Trigonal Cu6In3ScGa2O12 from first principles

This crystal was built from Cu2InGaO4 (P-3m1; itself made from CuGaO2 by substitution) by replacing 33.3% of the Ga by Sc in an ordered pattern.

Method
We optimised the atoms and lattice with plane-wave PBEsol in VASP, keeping the symmetry. We then ran the hybrid HSE06 (VASP) on the result. For comparison we relaxed it with the machine-learned potential MACE-MPA-0.

Computing times, on virtual CPUs of a shared server
Method | k-points | One run
PBEsol (VASP) | 5×5×2 | not given
rSCAN (GPAW) | 5×5×2 | 62 min on 8 CPUs
HSE06 (VASP) | 3×3×1 | not given
MACE-MPA-0 | n/a | 1.4 s on 1 CPU
One run is the wall time to compute the 24-atom cell from scratch, at fixed geometry with those k-points, plus any analysis of its bands, orbitals and charges, which differs between methods.

Properties
Method | Band gap (eV) | Formation energy (eV/atom) | Volume per atom (Å³) | Bulk modulus (GPa)
PBEsol | 0.63 | −1.428 | 12.59 | n/a
HSE06 | 1.99 | n/a | n/a | n/a
MACE-MPA-0 | n/a | −1.510 | 13.18 | 130

In PBEsol the gap is indirect; the valence edge is mainly Cu d; the conduction edge is mainly Cu d, In s and O s.

Stability
At 0 K, MACE-MPA-0 finds no imaginary vibration at the zone centre. Its PBEsol energy of mixing from Cu2InGaO4 and Cu2InScO4 in the P-3m1 structure is +7 meV/atom.

Structure
The crystal is trigonal (P-31m). Its primitive cell in POSCAR format:
Cu6In3ScGa2O12
1.0
0 2.753 4.7684
0 5.5061 0
-11.5059 0 0
O Cu Sc Ga In
12 6 1 2 3
Direct
0.3481 0.6519 0.584
0.6519 0 0.584
0 0.3481 0.584
0.3333 0 0.0982
0.6667 0.3333 0.0982
0 0.6667 0.0982
0.3333 0.6667 0.9018
0.6667 0 0.9018
0 0.3333 0.9018
0.3481 0 0.416
0.6519 0.3481 0.416
0 0.6519 0.416
0.341 0 0.2573
0.659 0.341 0.2573
0 0.659 0.2573
0.341 0.659 0.7427
0.659 0 0.7427
0 0.341 0.7427
0 0 0.5
0.3333 0.3333 0.5
0.6667 0.6667 0.5
0 0 0
0.3333 0.3333 0
0.6667 0.6667 0